Crystal record: HfMnGa2 (Cmmm)

This crystal was derived from TiMnGa2 (Cmmm; itself made from TiGa by substitution) by replacing Ti by Hf.

VASP relaxed the cell in PBEsol, with PBE PAW potentials (Mn_pv, Ga_d, Hf_pv), a 500 eV cutoff, Gaussian smearing of 0.1 eV. A copy was also relaxed with the machine-learned potential PET-OMat-S.

Computing times, on virtual CPUs of a shared server
Method | k-points | One run
PBEsol (VASP) | 9×9×11 | 3.7 min on 12 CPUs
PET-OMat-S | n/a | under 1 s on 1 CPU
One run is the wall time to compute the 8-atom cell from scratch, at fixed geometry with those k-points, plus any analysis of its bands, orbitals and charges, which differs between methods.

The density of states is a broadened average over interpolated bands, and can be 20% or more from the value at the Fermi level itself. The formation energy's elemental references include antiferromagnetic fcc Mn. The spins were started parallel, and another order may lie lower.

data_HfMnGa2
_symmetry_space_group_name_H-M 'Cmmm'
_symmetry_Int_Tables_number 65
_cell_length_a 5.52
_cell_length_b 11.144
_cell_length_c 4.016
_cell_angle_alpha 90
_cell_angle_beta 90
_cell_angle_gamma 90
loop_
_atom_site_label
_atom_site_fract_x
_atom_site_fract_y
_atom_site_fract_z
Hf1 0 0.1343 0.5
Mn1 0 0.3856 0.5
Ga1 0.25 0.25 0
Ga2 0.2644 0 0

Property | PBEsol | PET-OMat-S
Formation energy (eV/atom) | −0.274 | −0.253
Spin moment per atom (μB) | 0.60 | n/a
Volume per atom (Å³) | 15.44 | 16.36
Bulk modulus (GPa) | n/a | 93
Density of states at E_F (states/eV per atom) | 0.61 | n/a

It has no band gap in PBEsol, and the states at the Fermi level are mainly Mn d and Hf d.

At 0 K, PET-OMat-S finds no imaginary vibration in a supercell of 64 atoms.